Relaxed structures: Ag2Se

In Ag2Se, one Se atom in 8 was replaced by P or Bi. All runs used one cell of 24 atoms, in which the atoms and the lattice relaxed.

P substituting for Se in Ag2Se (P212121), 1 in 8, relaxed in PBE (VASP):
24
Lattice="-4.4414 7.0929 -0.0693 -4.2349 -6.9591 -0.0023 4.3948 -0.1054 8.0665" pbc="T T T"
Ag -3.732 -2.735 0.432
Ag -3.881 4.159 0.675
Ag -2.107 1.8 0.881
Ag -6.203 2.17 0.987
Se 0.627 -0.038 1.322
Se -3.807 -0.101 1.456
Ag -1.996 -1.798 2.478
Se -4.799 -3.554 2.872
P -4.837 3.403 2.905
Ag -2.51 5.291 2.998
Ag -0.874 0.749 3.456
Ag -5.269 0.882 3.493
Ag -2.577 -4.024 4.408
Ag -3 2.697 4.448
Ag -4.376 -1.704 4.777
Ag -0.327 -1.878 4.87
Se 1.671 -0.058 5.431
Se -2.584 0.089 5.419
Ag 0.208 1.771 6.698
Se -1.71 3.596 6.726
Se -1.639 -3.419 6.995
Ag 0.339 -5.37 7.103
Ag 3.179 -0.916 7.538
Ag -1.174 -0.669 7.573

Bi substituting for Se in Ag2Se (P212121), 1 in 8, relaxed in PBE (VASP):
24
Lattice="-5.1247 7.484 0.2285 -3.944 -6.7246 -0.107 4.4294 -0.1951 8.0515" pbc="T T T"
Ag -4.774 -4.775 -0.009
Ag -3.141 -2.388 0.641
Ag -7.035 2.128 0.558
Ag -3.534 5.362 0.748
Se -3.846 0.322 0.824
Se 0.077 -0.169 1.287
Ag -2.999 2.58 2.064
Bi -5.618 3.974 2.521
Ag -5.481 0.815 2.796
Se -4.496 -3.323 2.88
Ag -2.259 -1.249 3.14
Ag -2.734 4.961 3.623
Ag -0.46 0.88 4.083
Ag -2.255 -4.029 4.705
Se 2.018 -0.123 4.784
Ag -0.021 -2.002 4.9
Ag -4.208 2.727 4.853
Se -2.93 0.383 5.134
Ag -4.317 -1.873 5.275
Se -2.523 3.899 6.753
Ag -1.128 0.012 6.948
Se -1.538 -2.931 7.046
Ag 3.188 -0.898 7.078
Ag -0.087 2.684 7.395
